Relaxed structures: ZrSSe

In ZrSSe, one Se atom in 15 (site 5 of 5) was replaced by N, Cl or As. All runs used one cell of 45 atoms, in which the atoms and the lattice relaxed.

ZrSSe (P3m1), relaxed in r2SCAN+D3(BJ):
{"group": "P3m1", "cell": {"a": 3.728, "c": 30.058}, "sites": [["S", "1a", 0, 0, 0.248], ["S", "1a", 0, 0, 0.448], ["S", "1a", 0, 0, 0.6481], ["S", "1a", 0, 0, 0.8481], ["S", "1c", "2/3", "1/3", 0.1538], ["Se", "1a", 0, 0, 0.0539], ["Se", "1c", "2/3", "1/3", 0.3481], ["Se", "1c", "2/3", "1/3", 0.5481], ["Se", "1c", "2/3", "1/3", 0.7482], ["Se", "1c", "2/3", "1/3", 0.948], ["Zr", "1b", "1/3", "2/3", 0.001], ["Zr", "1b", "1/3", "2/3", 0.2009], ["Zr", "1b", "1/3", "2/3", 0.4019], ["Zr", "1b", "1/3", "2/3", 0.6019], ["Zr", "1b", "1/3", "2/3", 0.802]]}

ZrSSe (P3m1), relaxed in rVV10:
{"group": "P3m1", "cell": {"a": 3.76, "c": 30.055}, "sites": [["S", "1a", 0, 0, 0.2487], ["S", "1a", 0, 0, 0.4486], ["S", "1a", 0, 0, 0.6487], ["S", "1a", 0, 0, 0.8488], ["S", "1c", "2/3", "1/3", 0.1533], ["Se", "1a", 0, 0, 0.0551], ["Se", "1c", "2/3", "1/3", 0.347], ["Se", "1c", "2/3", "1/3", 0.5471], ["Se", "1c", "2/3", "1/3", 0.7471], ["Se", "1c", "2/3", "1/3", 0.9471], ["Zr", "1b", "1/3", "2/3", 0.0011], ["Zr", "1b", "1/3", "2/3", 0.201], ["Zr", "1b", "1/3", "2/3", 0.402], ["Zr", "1b", "1/3", "2/3", 0.6021], ["Zr", "1b", "1/3", "2/3", 0.8022]]}

N substituting for Se (site 5 of 5) in ZrSSe (P3m1), 1 in 15, relaxed in r2SCAN+D3(BJ):
{"group": "P31m", "cell": {"a": 6.418, "c": 30.111}, "sites": [["N", "1a", 0, 0, 0.9729], ["S", "1a", 0, 0, 0.1512], ["S", "1a", 0, 0, 0.3514], ["S", "1a", 0, 0, 0.5515], ["S", "1a", 0, 0, 0.7516], ["S", "2b", "1/3", "2/3", 0.1515], ["S", "2b", "1/3", "2/3", 0.3514], ["S", "2b", "1/3", "2/3", 0.5515], ["S", "2b", "1/3", "2/3", 0.7516], ["S", "3c", 0, 0.3328, 0.8463], ["Se", "2b", "1/3", "2/3", 0.9442], ["Se", "3c", 0, 0.3333, 0.2518], ["Se", "3c", 0, 0.3333, 0.4518], ["Se", "3c", 0, 0.3333, 0.652], ["Se", "3c", 0, 0.3523, 0.0513], ["Zr", "3c", 0, 0.6667, 0.598], ["Zr", "3c", 0, 0.6667, 0.3978], ["Zr", "3c", 0, 0.6667, 0.799], ["Zr", "3c", 0, 0.6668, 0.1976], ["Zr", "3c", 0, 0.698, 0.9948]]}

N substituting for Se (site 5 of 5) in ZrSSe (P3m1), 1 in 15, relaxed in rVV10:
{"group": "P31m", "cell": {"a": 6.478, "c": 30.079}, "sites": [["N", "1a", 0, 0, 0.9719], ["S", "1a", 0, 0, 0.1503], ["S", "1a", 0, 0, 0.3507], ["S", "1a", 0, 0, 0.5509], ["S", "1a", 0, 0, 0.7511], ["S", "2b", "1/3", "2/3", 0.1507], ["S", "2b", "1/3", "2/3", 0.3507], ["S", "2b", "1/3", "2/3", 0.5509], ["S", "2b", "1/3", "2/3", 0.7511], ["S", "3c", 0, 0.3329, 0.847], ["Se", "2b", "1/3", "2/3", 0.943], ["Se", "3c", 0, 0.3333, 0.2528], ["Se", "3c", 0, 0.3333, 0.4529], ["Se", "3c", 0, 0.3333, 0.6531], ["Se", "3c", 0, 0.3518, 0.052], ["Zr", "3c", 0, 0.6667, 0.5979], ["Zr", "3c", 0, 0.6667, 0.3976], ["Zr", "3c", 0, 0.6667, 0.7991], ["Zr", "3c", 0, 0.6668, 0.1973], ["Zr", "3c", 0, 0.6983, 0.9944]]}

Cl substituting for Se (site 5 of 5) in ZrSSe (P3m1), 1 in 15, spin-polarized, relaxed in r2SCAN+D3(BJ):
{"group": "P31m", "cell": {"a": 6.439, "c": 30.086}, "sites": [["Cl", "1a", 0, 0, 0.9494], ["S", "1a", 0, 0, 0.1516], ["S", "1a", 0, 0, 0.3517], ["S", "1a", 0, 0, 0.5518], ["S", "1a", 0, 0, 0.7519], ["S", "2b", "1/3", "2/3", 0.1515], ["S", "2b", "1/3", "2/3", 0.3517], ["S", "2b", "1/3", "2/3", 0.5518], ["S", "2b", "1/3", "2/3", 0.7519], ["S", "3c", 0, 0.3331, 0.8464], ["Se", "2b", "1/3", "2/3", 0.9449], ["Se", "3c", 0, 0.3283, 0.052], ["Se", "3c", 0, 0.3333, 0.2518], ["Se", "3c", 0, 0.3333, 0.652], ["Se", "3c", 0, "1/3", 0.4519], ["Zr", "3c", 0, 0.6511, 0.9996], ["Zr", "3c", 0, 0.6666, 0.198], ["Zr", "3c", 0, 0.6667, 0.398], ["Zr", "3c", 0, 0.6667, 0.5981], ["Zr", "3c", 0, 0.6667, 0.799]]}

Cl substituting for Se (site 5 of 5) in ZrSSe (P3m1), 1 in 15, spin-polarized, relaxed in rVV10:
{"group": "P31m", "cell": {"a": 6.497, "c": 30.078}, "sites": [["Cl", "1a", 0, 0, 0.9485], ["S", "1a", 0, 0, 0.1509], ["S", "1a", 0, 0, 0.351], ["S", "1a", 0, 0, 0.5512], ["S", "1a", 0, 0, 0.7513], ["S", "2b", "1/3", "2/3", 0.1507], ["S", "2b", "1/3", "2/3", 0.351], ["S", "2b", "1/3", "2/3", 0.5512], ["S", "2b", "1/3", "2/3", 0.7513], ["S", "3c", 0, 0.3331, 0.8471], ["Se", "2b", "1/3", "2/3", 0.9436], ["Se", "3c", 0, 0.3282, 0.0528], ["Se", "3c", 0, 0.3333, 0.6531], ["Se", "3c", 0, 0.3333, 0.4529], ["Se", "3c", 0, 0.3333, 0.2528], ["Zr", "3c", 0, 0.6506, 0.9994], ["Zr", "3c", 0, 0.6666, 0.1978], ["Zr", "3c", 0, 0.6667, 0.3978], ["Zr", "3c", 0, 0.6667, 0.5979], ["Zr", "3c", 0, 0.6667, 0.799]]}

As substituting for Se (site 5 of 5) in ZrSSe (P3m1), 1 in 15, relaxed in r2SCAN+D3(BJ):
{"group": "P31m", "cell": {"a": 6.449, "c": 29.923}, "sites": [["As", "1a", 0, 0, 0.9451], ["S", "1a", 0, 0, 0.1508], ["S", "1a", 0, 0, 0.3514], ["S", "1a", 0, 0, 0.5521], ["S", "1a", 0, 0, 0.7528], ["S", "2b", "1/3", "2/3", 0.1508], ["S", "2b", "1/3", "2/3", 0.3514], ["S", "2b", "1/3", "2/3", 0.5521], ["S", "2b", "1/3", "2/3", 0.7529], ["S", "3c", 0, 0.3324, 0.8475], ["Se", "2b", "1/3", "2/3", 0.9451], ["Se", "3c", 0, 0.3333, 0.4519], ["Se", "3c", 0, 0.3333, 0.6526], ["Se", "3c", 0, 0.3333, 0.2513], ["Se", "3c", 0, 0.3346, 0.0523], ["Zr", "3c", 0, 0.6667, 0.8002], ["Zr", "3c", 0, 0.6667, 0.3978], ["Zr", "3c", 0, 0.6667, 0.5985], ["Zr", "3c", 0, 0.6667, 0.1972], ["Zr", "3c", 0, 0.6701, 0.9984]]}

As substituting for Se (site 5 of 5) in ZrSSe (P3m1), 1 in 15, relaxed in rVV10:
{"group": "P31m", "cell": {"a": 6.504, "c": 29.989}, "sites": [["As", "1a", 0, 0, 0.9437], ["S", "1a", 0, 0, 0.1505], ["S", "1a", 0, 0, 0.3509], ["S", "1a", 0, 0, 0.5514], ["S", "1a", 0, 0, 0.7517], ["S", "2b", "1/3", "2/3", 0.1506], ["S", "2b", "1/3", "2/3", 0.3509], ["S", "2b", "1/3", "2/3", 0.5514], ["S", "2b", "1/3", "2/3", 0.7518], ["S", "3c", 0, 0.3323, 0.8476], ["Se", "2b", "1/3", "2/3", 0.9441], ["Se", "3c", 0, 0.3333, 0.453], ["Se", "3c", 0, 0.3333, 0.2525], ["Se", "3c", 0, 0.3333, 0.6535], ["Se", "3c", 0, 0.3352, 0.0533], ["Zr", "3c", 0, 0.6666, 0.7997], ["Zr", "3c", 0, 0.6667, 0.3977], ["Zr", "3c", 0, "2/3", 0.5983], ["Zr", "3c", 0, 0.6667, 0.1973], ["Zr", "3c", 0, 0.6704, 0.9984]]}
